Na2SrSnI6 (R3)

The starting structure is a calculated one from the Alexandria database (agm004958505).

How was it computed?
Our DFT code relaxed the cell in r2SCAN, with our DFT code's soft PAW datasets, plane waves to 500 eV, Gaussian smearing of 0.02 eV. That geometry also served for the hybrid HSE06 (VASP). A copy was also relaxed with PBEsol (our DFT code).

Computing times, on virtual CPUs of a shared AMD EPYC server
Method | k-points | One run
r2SCAN (our DFT code) | 4×4×4 | 77 s on 1 CPU
PBEsol (our DFT code) | 4×4×4 | 43 s on 1 CPU
rSCAN (GPAW) | 4×4×4 | not given
mTASK (VASP) | 4×4×4 | not given
RS-DDH (VASP) | 2×2×2 | not given
HSE06 (VASP) | 2×2×2 | not given
One run is the wall time to compute the 10-atom cell from scratch, at fixed geometry with those k-points, plus any analysis of its bands, orbitals and charges, which differs between methods. One run of RS-DDH (VASP) leaves out the run for its permittivity.

Spin-orbit coupling is left out of the properties listed below, though the crystal holds I. The formation energy's elemental references include the I2 molecule.

What does the calculation predict?
Property | r2SCAN | HSE06 | PBEsol
Band gap (eV) | 3.31 | 3.73 | 2.93
Formation energy (eV/atom) | −1.460 | n/a | −1.329
Volume per atom (Å³) | 41.53 | n/a | 40.11
Mean static permittivity | 10.7 | n/a | 10.1
Bulk modulus (GPa) | n/a | n/a | 16

In r2SCAN the valence edge is mainly I p. BLYP in the program VASP disagrees on the volume per atom, giving 45.82 Å³.

What is known of its stability?
At 0 K, r2SCAN finds no imaginary vibration at the zone centre.

Where are the atoms?
The crystal is trigonal (R3). Its primitive cell in fractional coordinates:
a, b, c = 8.708, 8.708, 8.708 Å; α, β, γ = 55.23°, 55.23°, 55.23°
Na 0.9988 0.9988 0.9988
Na 0.5017 0.5017 0.5017
Sr 0.8101 0.8101 0.8101
Sn 0.3129 0.3129 0.3129
I 0.1016 0.717 0.3945
I 0.717 0.3945 0.1016
I 0.3945 0.1016 0.717
I 0.5906 0.9061 0.2222
I 0.9061 0.2222 0.5906
I 0.2222 0.5906 0.9061